SrCu2Al2O6 (I4/mcm)

This crystal was derived from SrCu2B2O6 (I-42m) by replacing B by Al.

The geometry is from PBE (GPAW, 800 eV cutoff) under symmetry constraints. Single-point runs followed with the hybrid PBEsol0 (VASP). Values from the machine-learned potential MACE-MPA-0 follow a separate relaxation.

Computing times, on virtual CPUs of a shared server
Method | k-points | One run
PBE (GPAW) | 4×4×4 | 3.2 min on 8 CPUs
LAK (VASP) | 4×4×4 | not given
PBEsol0 (VASP) | 2×2×2 | not given
MACE-MPA-0 | n/a | under 1 s on 1 CPU
One run is the wall time to compute the 22-atom cell from scratch, at fixed geometry with those k-points, plus any analysis of its bands, orbitals and charges, which differs between methods.

A machine-learned potential finds that this structure, once disturbed, distorts and gains at least 257 meV per atom.

Band gap (eV): PBE gives 0.03, PBEsol0 gives 1.27
Formation energy (eV/atom): PBE gives −1.715, MACE-MPA-0 gives −1.931
Volume per atom (Å³): PBE gives 14.52, MACE-MPA-0 gives 14.14

At 0 K, MACE-MPA-0 finds it unstable, with imaginary vibration at the zone centre (down to 42i cm⁻¹).

data_SrCu2Al2O6
_symmetry_space_group_name_H-M 'I4/mcm'
_symmetry_Int_Tables_number 140
_cell_length_a 9.807
_cell_length_b 9.807
_cell_length_c 6.641
_cell_angle_alpha 90
_cell_angle_beta 90
_cell_angle_gamma 90
loop_
_atom_site_label
_atom_site_fract_x
_atom_site_fract_y
_atom_site_fract_z
Al1 0.2913 0.2087 0
O1 0.1155 0.185 0
O2 0.4143 0.0857 0
Cu1 0.1106 0.3894 0
Sr1 0 0 0.25

Sr has 8 O at 2.71 Å; Al has 3 O at 1.71 to 1.74 Å; Cu has 4 O at 1.94 to 2.00 Å.